Relaxed structures: BaPd2As2

In BaPd2As2, every As atom was replaced by P or Bi. Each began in the structure of BaPd2As2, and the atoms and the lattice relaxed within its symmetry.

BaPd2P2 (P4/mmm), relaxed in r2SCAN (VASP):
{"group": "P4/mmm", "cell": {"a": 4.274, "c": 5.719}, "sites": [["Ba", "1a", 0, 0, 0], ["P", "2h", 0.5, 0.5, 0.2926], ["Pd", "2e", 0, 0.5, 0.5]]}

BaPd2Bi2 (P4/mmm), unstable to distortion according to a learned potential, relaxed in r2SCAN (VASP):
{"group": "P4/mmm", "cell": {"a": 4.644, "c": 6.447}, "sites": [["Ba", "1a", 0, 0, 0], ["Bi", "2h", 0.5, 0.5, 0.2573], ["Pd", "2e", 0, 0.5, 0.5]]}

BaPd2Bi2 (P4/mmm), unstable to distortion according to a learned potential, relaxed in PBE (VASP):
{"group": "P4/mmm", "cell": {"a": 4.681, "c": 6.456}, "sites": [["Ba", "1a", 0, 0, 0], ["Bi", "2h", 0.5, 0.5, 0.2551], ["Pd", "2e", 0, 0.5, 0.5]]}

BaPd2P2 (P4/mmm), held on the lattice of BaPd2As2, relaxed in r2SCAN (VASP):
{"group": "P4/mmm", "cell": {"a": 4.375, "c": 5.815}, "sites": [["Ba", "1a", 0, 0, 0], ["P", "2h", 0.5, 0.5, 0.3006], ["Pd", "2e", 0, 0.5, 0.5]]}

BaPd2P2 (P4/mmm), held on the lattice of BaPd2As2, relaxed in PBE (VASP):
{"group": "P4/mmm", "cell": {"a": 4.413, "c": 5.774}, "sites": [["Ba", "1a", 0, 0, 0], ["P", "2h", 0.5, 0.5, 0.2978], ["Pd", "2e", 0, 0.5, 0.5]]}
